Relaxed structures: PdPtOCl2

In PdPtOCl2, every Pd atom was replaced by Ni or Cu. Each began in the structure of PdPtOCl2, and the atoms and the lattice relaxed within its symmetry.

PdPtOCl2 (C2/c), relaxed in PBEsol (GPAW):
{"group": "C2/c", "cell": {"a": 9.047, "b": 9.125, "c": 6.611, "beta": 132.53}, "sites": [["Cl", "8f", 0.2014, 0.1224, 0.1582], ["O", "4e", 0, 0.3718, 0.25], ["Pd", "4b", 0, 0.5, 0], ["Pt", "4d", 0.25, 0.25, 0.5]]}

NiPtOCl2 (C2/c), relaxed in PBEsol (GPAW):
{"group": "C2/c", "cell": {"a": 8.618, "b": 8.966, "c": 6.156, "beta": 130.63}, "sites": [["Cl", "8f", 0.214, 0.1105, 0.1566], ["Ni", "4b", 0, 0.5, 0], ["O", "4e", 0, 0.381, 0.25], ["Pt", "4d", 0.25, 0.25, 0.5]]}

CuPtOCl2 (C2/c), held on the lattice of PdPtOCl2, relaxed in r2SCAN (VASP):
{"group": "C2/c", "cell": {"a": 9.094, "b": 9.145, "c": 6.641, "beta": 132.27}, "sites": [["Cl", "8f", 0.2103, 0.1159, 0.1702], ["Cu", "4b", 0, 0.5, 0], ["O", "4e", 0, 0.373, 0.25], ["Pt", "4d", 0.25, 0.25, 0.5]]}

CuPtOCl2 (C2/c), held on the lattice of PdPtOCl2, relaxed in PBEsol (GPAW):
{"group": "C2/c", "cell": {"a": 9.046, "b": 9.127, "c": 6.608, "beta": 132.51}, "sites": [["Cl", "8f", 0.2068, 0.1127, 0.171], ["Cu", "4b", 0, 0.5, 0], ["O", "4e", 0, 0.3699, 0.25], ["Pt", "4d", 0.25, 0.25, 0.5]]}
